Relaxed structures: CoGaB2O6

In CoGaB2O6, one Ga atom in 4 was replaced by Cd or Sn. All runs used one cell of 40 atoms, in which the atoms and the lattice relaxed.

CoGaB2O6 (R-3), relaxed in PBEsol:
{"group": "R-3", "cell": {"a": 4.513, "c": 13.906}, "sites": [["B", "6c", 0, 0, 0.2545], ["Co", "3a", 0, 0, 0], ["Ga", "3b", 0, 0, 0.5], ["O", "18f", 0.0087, 0.6989, 0.7477]]}

Cd substituting for Ga in CoGaB2O6 (R-3), 1 in 4, spin-polarized, relaxed in PBEsol:
{"group": "R-3", "cell": {"a": 9.102, "c": 14.151}, "sites": [["B", "6c", 0, 0, 0.2539], ["B", "18f", 0.0056, 0.5044, 0.7417], ["Cd", "3b", 0, 0, 0.5], ["Co", "3a", 0, 0, 0], ["Co", "9e", 0, 0.5, 0], ["Ga", "9d", 0, 0.5, 0.5], ["O", "18f", 0.0067, 0.6537, 0.2499], ["O", "18f", 0.007, 0.1556, 0.251], ["O", "18f", 0.0125, 0.8395, 0.0802], ["O", "18f", 0.0156, 0.1944, 0.5974]]}

Cd substituting for Ga in CoGaB2O6 (R-3), 1 in 4, spin-polarized, relaxed in r2SCAN (doubtful):
{"group": "R-3", "cell": {"a": 9.24, "c": 14.587}, "sites": [["B", "6c", 0, 0, 0.2438], ["B", "18f", 0.0057, 0.5048, 0.7461], ["Cd", "3b", 0, 0, 0.5], ["Co", "3a", 0, 0, 0], ["Co", "9e", 0, 0.5, 0], ["Ga", "9d", 0, 0.5, 0.5], ["O", "18f", 0.0025, 0.6465, 0.2446], ["O", "18f", 0.0036, 0.8526, 0.756], ["O", "18f", 0.0125, 0.8351, 0.0811], ["O", "18f", 0.0163, 0.1956, 0.5972]]}

Sn substituting for Ga in CoGaB2O6 (R-3), 1 in 4, spin-polarized, relaxed in PBEsol (doubtful: the cells may be in different spin or electronic states, so their differences needn't come from the stated change):
{"group": "R-3", "cell": {"a": 9.243, "c": 14.368}, "sites": [["B", "6c", 0, 0, 0.2485], ["B", "18f", 0.0062, 0.5019, 0.7504], ["Co", "3a", 0, 0, 0], ["Co", "9e", 0, 0.5, 0], ["Ga", "9d", 0, 0.5, 0.5], ["O", "18f", 0.0009, 0.1502, 0.2492], ["O", "18f", 0.002, 0.3513, 0.7526], ["O", "18f", 0.0142, 0.8332, 0.0841], ["O", "18f", 0.0201, 0.1887, 0.5851], ["Sn", "3b", 0, 0, 0.5]]}

Sn substituting for Ga in CoGaB2O6 (R-3), 1 in 4, spin-polarized, relaxed in r2SCAN (doubtful: the cells may be in different spin or electronic states, so their differences needn't come from the stated change):
{"group": "R-3", "cell": {"a": 9.231, "c": 14.449}, "sites": [["B", "6c", 0, 0, 0.2494], ["B", "18f", 0.0062, 0.5027, 0.751], ["Co", "3a", 0, 0, 0], ["Co", "9e", 0, 0.5, 0], ["Ga", "9d", 0, 0.5, 0.5], ["O", "18f", 0.0014, 0.1502, 0.25], ["O", "18f", 0.003, 0.3525, 0.7523], ["O", "18f", 0.0137, 0.8313, 0.0857], ["O", "18f", 0.0203, 0.1879, 0.5845], ["Sn", "3b", 0, 0, 0.5]]}
